Computed properties of MgSc3Zn (Cmcm)

The starting structure is a calculated one from the Alexandria database (agm005816425).

Method
r2SCAN: meta-GGA DFT (our DFT code), gave the structure
HSE06: hybrid DFT (our DFT code), at the r2SCAN geometry
PBEsol: plane-wave DFT (our DFT code), relaxed for itself

Computing times, on virtual CPUs of a shared AMD EPYC server
Method | k-points | One run
r2SCAN (our DFT code) | 7×7×7 | 96 s on 1 CPU
r2SCAN (VASP) | 7×7×7 | not given
PBEsol (our DFT code) | 7×7×7 | 65 s on 1 CPU
r2SCAN (our DFT code, second run) | 7×7×7 | 66 s on 1 CPU
HSE06 (our DFT code) | 7×7×7 | 3.5 min on 12 CPUs
One run is the wall time to compute the 10-atom cell from scratch, at fixed geometry with those k-points, plus any analysis of its bands, orbitals and charges, which differs between methods.

HSE06 tends to make a metal's bands too wide and its moments too large, so a GGA is often nearer to measurement. The density of states is a broadened average over interpolated bands, and can be 20% or more from the value at the Fermi level itself.

Properties
Property | Method and value
Formation energy (eV/atom) | r2SCAN gives −0.148, PBEsol gives −0.124
Volume per atom (Å³) | r2SCAN gives 21.52, PBEsol gives 20.82
Bulk modulus (GPa) | PBEsol gives 62
Density of states at E_F (states/eV per atom) | r2SCAN gives 0.95, HSE06 gives 0.65, PBEsol gives 1.12
Shear modulus (GPa) | PBEsol gives 37
Debye temperature from elasticity (K) | PBEsol gives 385

It has no band gap in r2SCAN, and the states at the Fermi level are mainly Sc d. It has none in HSE06 either.

Stability
At 0 K, PBEsol finds no imaginary vibration at the zone centre.

Structure
The crystal is orthorhombic (Cmcm). Its primitive cell in extended XYZ format, in Å:
10
Lattice="0 0 -4.7319 -4.7387 0 0 -2.3694 9.5973 0" pbc="T T T"
Mg -2.369 6.62 -3.549
Mg -4.739 2.977 -1.183
Sc -4.739 1.118 -3.549
Sc -2.369 8.479 -1.183
Sc -4.739 4.786 -3.549
Sc -2.369 4.811 -1.183
Sc -4.739 8.413 -3.549
Sc -2.369 1.184 -1.183
Zn -2.369 3.061 -3.549
Zn -4.739 6.537 -1.183